Trigonal YHf2C3 from first principles

YHf2C3 was built from YHf2N3 (P-3m1) by replacing N by C.

VASP relaxed the cell in r2SCAN, with PBE PAW potentials (C, Y_sv, Hf_pv), a 520 eV cutoff, Gaussian smearing of 0.1 eV. That geometry also served for RPA@r2SCAN (VASP). A copy was also relaxed with PBEsol (VASP) and the machine-learned potential PET-OMat-S.

Computing times, on virtual CPUs of a shared AMD EPYC server
Method | k-points | One run
r2SCAN (VASP) | 13×13×5 | not given
r2SCAN (GPAW) | 13×13×5 | 3.9 min on 8 CPUs
PBEsol (VASP) | 13×13×5 | not given
r2SCAN-L (VASP) | 13×13×5 | not given
HSE06 (VASP) | 12×12×6 | not given
RPA@r2SCAN (VASP) | n/a | not given
PET-OMat-S | n/a | under 1 s on 1 CPU
One run is the wall time to compute the 6-atom cell from scratch, at fixed geometry with those k-points, plus any analysis of its bands, orbitals and charges, which differs between methods. HSE06 (VASP) takes its exact exchange from every second k-point along each axis. The RPA's time for a cell covers about twenty starts of its program, on the primitive cell and several k-meshes, which count as one run.

The formation energy's elemental references include diamond-cubic C. The RPA's numerical error is about 5 meV per atom in a crystal with a clear gap and 15 in one without, or at times three times that, so it doesn't resolve smaller differences. The density of states is a broadened average over interpolated bands, and can be 20% or more from the value at the Fermi level itself.

The crystal is trigonal (P-3m1). Its primitive cell in extended XYZ format, in Å:
6
Lattice="3.3599 0 0 -1.68 2.9098 0 0 0 8.335" pbc="T T T"
C 0 0 4.168
C 0 1.94 6.752
C 1.68 0.97 1.583
Y 0 0 0
Hf 0 1.94 2.821
Hf 1.68 0.97 5.514

Method | Formation energy (eV/atom) | Volume per atom (Å³) | Bulk modulus (GPa) | Density of states within 0.4 eV of E_F (states/eV per atom)
r2SCAN | −0.835 | 13.58 | n/a | 0.32
PBEsol | −0.691 | 13.25 | n/a | 0.32
RPA@r2SCAN | −0.738 | n/a | n/a | n/a
PET-OMat-S | −0.672 | 13.62 | 188 | n/a

It has no band gap in r2SCAN. It has none in HSE06 either.

At 0 K, PET-OMat-S finds no imaginary vibration in a supercell of 24 atoms.